Relaxed structures: Cd2SeTe

Biaxial strain was applied to Cd2SeTe in the (0001) plane. Positive strain is tensile. Indices refer to the conventional cell of the ordered crystal (R3m). On the cubic axes of the simpler crystal in which Se and Te aren't told apart, (0001) is of the type {111}. The atoms and the rest of the lattice relaxed, so that the only stress is the imposed one.

Cd2SeTe (R3m), -1.2% biaxial strain in the (0001) plane, relaxed in PBEsol (VASP):
{"group": "R3m", "cell": {"a": 4.397, "c": 22.031}, "sites": [["Cd", "3a", 0, 0, 0.5043], ["Cd", "3a", 0, 0, 0.994], ["Se", "3a", 0, 0, 0.8748], ["Te", "3a", 0, 0, 0.3769]]}

Cd2SeTe (R3m), -2.4% biaxial strain in the (0001) plane, relaxed in PBEsol (VASP):
{"group": "R3m", "cell": {"a": 4.343, "c": 22.267}, "sites": [["Cd", "3a", 0, 0, 0.5034], ["Cd", "3a", 0, 0, 0.9933], ["Se", "3a", 0, 0, 0.8755], ["Te", "3a", 0, 0, 0.3777]]}

Cd2SeTe (R3m), -3.6% biaxial strain in the (0001) plane, relaxed in PBEsol (VASP):
{"group": "R3m", "cell": {"a": 4.29, "c": 22.508}, "sites": [["Cd", "3a", 0, 0, 0.0075], ["Cd", "3a", 0, 0, 0.4974], ["Se", "3a", 0, 0, 0.1237], ["Te", "3a", 0, 0, 0.6214]]}

Cd2SeTe (R3m), -3.6% biaxial strain in the (0001) plane, other dimensions held, relaxed in PBEsol (VASP):
{"group": "R3m", "cell": {"a": 4.29, "c": 21.8}, "sites": [["Cd", "3a", 0, 0, 0.0067], ["Cd", "3a", 0, 0, 0.4961], ["Se", "3a", 0, 0, 0.125], ["Te", "3a", 0, 0, 0.6222]]}
